Relaxed structures: CsRbI2

The outermost plane of Rb on both faces of a (11-20) film of CsRbI2 was replaced by Na, K or Tl. The film has 16 atoms in its cell. They relaxed, at the in-plane lattice that an earlier step gave it.

A (11-20) film of CsRbI2, about 11 Å thick ({110} on the underlying cubic axes), relaxed in PBE (GPAW):
16
Lattice="9.4043 0 0 -3.1204 8.8486 0 0 0 21.1257" pbc="T T F"
I 1.707 2.213 6.52
I 4.577 6.636 6.52
Cs -1.56 4.424 6.565
Rb 4.702 0 6.792
Cs 0 0 9.088
Rb 3.142 4.424 9.074
I 6.192 2.229 9.198
I 0.092 6.619 9.198
I 1.652 2.195 11.928
I 4.632 6.653 11.928
Cs -1.56 4.424 12.038
Rb 4.702 0 12.051
Rb 3.142 4.424 14.334
Cs 0 0 14.561
I 6.137 2.211 14.606
I 0.147 6.637 14.606

A (11-20) film of CsRbI2, about 11 Å thick ({110} on the underlying cubic axes), with Na for the outermost Rb, relaxed in PBE (GPAW):
16
Lattice="9.4043 0 0 -3.1204 8.8486 0 0 0 21.0847" pbc="T T F"
Cs -1.56 4.424 6.484
I 2.216 1.854 6.638
I 4.068 6.994 6.638
Na 4.702 0 7.395
Rb 3.142 4.424 9.047
Cs 0 0 9.06
I 6.211 2.232 9.131
I 0.073 6.616 9.131
Rb 4.702 0 12.038
I 1.633 2.192 11.954
Cs -1.56 4.424 12.025
I 4.651 6.656 11.954
Na 3.142 4.424 13.689
I 5.628 2.57 14.447
I 0.656 6.278 14.447
Cs 0 0 14.6

A (11-20) film of CsRbI2, about 11 Å thick ({110} on the underlying cubic axes), with K for the outermost Rb, relaxed in PBE (GPAW):
16
Lattice="9.4043 0 0 -3.1204 8.8486 0 0 0 21.0847" pbc="T T F"
I 1.818 2.131 6.535
Cs -1.56 4.424 6.509
I 4.466 6.718 6.535
K 4.702 0 6.967
Cs 0 0 9.074
Rb 3.142 4.424 9.051
I 6.197 2.234 9.152
I 0.087 6.615 9.152
I 1.648 2.191 11.933
I 4.636 6.658 11.933
Rb 4.702 0 12.033
Cs -1.56 4.424 12.011
K 3.142 4.424 14.118
I 6.027 2.293 14.55
I 0.257 6.555 14.55
Cs 0 0 14.576

A (11-20) film of CsRbI2, about 11 Å thick ({110} on the underlying cubic axes), with Tl for the outermost Rb, relaxed in PBE (GPAW):
16
Lattice="9.4043 0 0 -3.1204 8.8486 0 0 0 21.0847" pbc="T T F"
Cs -1.56 4.424 6.464
I 1.773 2.145 6.63
I 4.511 6.704 6.63
Tl 4.702 0 6.927
Cs 0 0 9.125
I 6.146 2.137 9.093
Rb 3.142 4.424 9.074
I 0.138 6.711 9.093
Rb 4.702 0 12.01
I 1.698 2.287 11.992
Cs -1.56 4.424 11.96
I 4.586 6.562 11.992
Tl 3.142 4.424 14.158
I 6.071 2.279 14.454
I 0.213 6.569 14.454
Cs 0 0 14.621
